Sr2YScAg2Se6 (Cm)

Sr2YScAg2Se6 was built from SrYAgSe3 (C2/m) by replacing 50% of the Y by Lu in an ordered pattern, then replacing Lu by Sc.

The geometry is from PBEsol (our DFT code, 420 eV cutoff) under symmetry constraints. Single-point runs followed with the hybrid HSE06 (our DFT code) and the hybrid HISS+SOC (our DFT code).

Computing times, on virtual CPUs of a shared Intel Xeon server
Method | k-points | One run
PBEsol (our DFT code) | 6×3×6 | 2.2 min on 2 CPUs
r2SCAN-L (VASP) | 6×3×6 | not given
r2SCAN (our DFT code) | 6×3×6 | 2 min on 2 CPUs
HSE06 (our DFT code) | 4×2×4 | 3.1 min on 2 CPUs
HISS+SOC (our DFT code) | 4×2×4 | 16 min on 8 CPUs
One run is the wall time to compute the 12-atom cell from scratch, at fixed geometry with those k-points, plus any analysis of its bands, orbitals and charges, which differs between methods.

HISS is a doubly range-separated hybrid on PBE, with exact exchange only at middle range.

The crystal is monoclinic (Cm). Its primitive cell in extended XYZ format, in Å:
12
Lattice="0 4.0235 0 -1.8673 0 8.2032 8.8495 -2.0117 0.0436" pbc="T T T"
Se 8.841 2.012 0.053
Se 7.799 0 4.19
Se 2.434 0 2.943
Se 4.635 2.012 5.171
Se 1.739 0 6.818
Se 5.276 2.012 1.537
Sr 4.796 0 7.61
Sr 2.2 2.012 0.601
Sc 5.124 0 3.393
Y 1.791 2.012 4.81
Ag -0.724 0 5.866
Ag 7.767 2.012 2.429

Sr has 7 Se at 3.03 to 3.24 Å; Sc has 6 Se at 2.73 to 2.79 Å.

Property | Method and value
Band gap (eV) | PBEsol gives 0.45, HSE06 gives 1.31, HISS+SOC gives 1.62
Formation energy (eV/atom) | PBEsol gives −1.461
Volume per atom (Å³) | PBEsol gives 24.37
Bulk modulus (GPa) | PBEsol gives 57
Harmonic-mean electron mass (m_e) | PBEsol gives 0.419
Harmonic-mean hole mass (m_e) | PBEsol gives 0.31

In PBEsol the gap is indirect; the valence edge is mainly Se p and Ag d; the conduction edge is mainly Sc d and Y d.

At 0 K, PBEsol finds no imaginary vibration at the zone centre, though r2SCAN in our DFT code finds a vibration that is very soft or unstable.